Relaxed structures: Ti2FePt2CuAl2

One point defect at a time was put into Ti2FePt2CuAl2: Ti-on-Al antisite; Cu-on-Fe antisite. The perfect cell has 32 atoms. Its lattice was held, and the atoms relaxed.

A neutral Ti-on-Al antisite in Ti2FePt2CuAl2 (P-4m2), 32-atom cell, spin-polarized, relaxed in r2SCAN:
32
Lattice="8.5978 0 0 0 -8.5978 0 4.2989 4.2989 -6.1207" pbc="T T T"
Pt 6.455 -2.149 -6.108
Pt 10.74 -2.149 -6.108
Fe 4.299 0.015 -6.113
Fe 4.299 4.284 -6.113
Al 6.439 -4.306 -4.593
Al 10.757 -4.306 -4.593
Ti 4.299 -2.149 -4.63
Ti 8.598 -2.149 -4.635
Al 6.439 0.007 -4.593
Al 10.757 0.007 -4.593
Ti 4.299 2.149 -4.596
Ti 8.598 2.149 -4.585
Cu 2.151 -6.448 -3.053
Cu 6.447 -6.448 -3.053
Pt 8.598 -4.274 -3.077
Cu 6.476 -2.149 -3.087
Cu 10.72 -2.149 -3.087
Pt 8.598 -0.025 -3.077
Pt 4.299 -4.28 -3.041
Pt 4.299 -0.019 -3.041
Al 4.299 -6.448 -1.523
Al 8.598 -6.448 -1.522
Ti 2.119 -4.313 -1.503
Ti 6.479 -4.313 -1.503
Ti 4.299 -2.149 -1.479
Al 8.598 -2.149 -1.528
Ti 2.119 0.015 -1.503
Ti 6.479 0.015 -1.503
Fe 4.299 -4.2 -0.04
Pt 2.125 -2.149 -0.006
Pt 6.473 -2.149 -0.006
Fe 4.299 -0.099 -0.04

A neutral Ti-on-Al antisite in Ti2FePt2CuAl2 (P-4m2), 32-atom cell, spin-polarized, relaxed in PBEsol:
32
Lattice="8.5462 0 0 0 -8.5462 0 4.2731 4.2731 -6.0735" pbc="T T T"
Pt 6.416 -2.137 -6.059
Pt 10.676 -2.137 -6.059
Fe 4.273 0.015 -6.065
Pt 6.38 2.137 -6.072
Pt 10.712 2.137 -6.072
Fe 4.273 4.258 -6.065
Al 6.401 -4.28 -4.554
Al 10.692 -4.28 -4.554
Ti 4.273 -2.137 -4.6
Ti 8.546 -2.137 -4.607
Al 6.401 0.007 -4.554
Al 10.692 0.007 -4.554
Ti 4.273 2.137 -4.562
Ti 8.546 2.137 -4.554
Pt 8.546 -4.246 -3.055
Cu 6.428 -2.137 -3.064
Cu 10.665 -2.137 -3.064
Pt 8.546 -0.028 -3.055
Cu 2.133 -6.41 -3.02
Cu 6.413 -6.41 -3.02
Pt 4.273 -4.256 -3.025
Pt 4.273 -0.017 -3.025
Al 4.273 -6.41 -1.516
Al 8.546 -6.41 -1.512
Ti 2.108 -4.282 -1.482
Ti 6.438 -4.282 -1.482
Ti 4.273 -2.137 -1.468
Al 8.546 -2.137 -1.519
Ti 2.108 0.008 -1.482
Ti 6.438 0.008 -1.482
Fe 4.273 -4.15 -0.062
Fe 4.273 -0.123 -0.062

A neutral Cu-on-Fe antisite in Ti2FePt2CuAl2 (P-4m2), 32-atom cell, spin-polarized, relaxed in r2SCAN:
{"group": "I-4m2", "cell": {"a": 8.598, "c": 12.241}, "sites": [["Al", "8i", 0, 0.2489, 0.3756], ["Al", "8i", 0, 0.251, 0.8751], ["Cu", "2a", 0, 0, 0], ["Cu", "8h", 0.2486, 0.2514, 0.75], ["Fe", "2b", 0, 0, 0.5], ["Fe", "4f", 0, 0.5, 0.0005], ["Pt", "2c", 0, 0.5, 0.25], ["Pt", "2d", 0, 0.5, 0.75], ["Pt", "4e", 0, 0, 0.2494], ["Pt", "8g", 0.2496, 0.2496, 0], ["Ti", "8i", 0, 0.2499, 0.6223], ["Ti", "8i", 0, 0.2531, 0.1237]]}

A neutral Cu-on-Fe antisite in Ti2FePt2CuAl2 (P-4m2), 32-atom cell, spin-polarized, relaxed in PBEsol:
{"group": "I-4m2", "cell": {"a": 8.546, "c": 12.147}, "sites": [["Al", "8i", 0, 0.2488, 0.375], ["Al", "8i", 0, 0.2511, 0.8751], ["Cu", "2a", 0, 0, 0], ["Cu", "8h", 0.248, 0.252, 0.75], ["Fe", "2b", 0, 0, 0.5], ["Fe", "4f", 0, 0.5, 0.0015], ["Pt", "2c", 0, 0.5, 0.25], ["Pt", "2d", 0, 0.5, 0.75], ["Pt", "4e", 0, 0, 0.2508], ["Pt", "8g", 0.2491, 0.2491, 0.5], ["Ti", "8i", 0, 0.2496, 0.6216], ["Ti", "8i", 0, 0.2537, 0.1234]]}
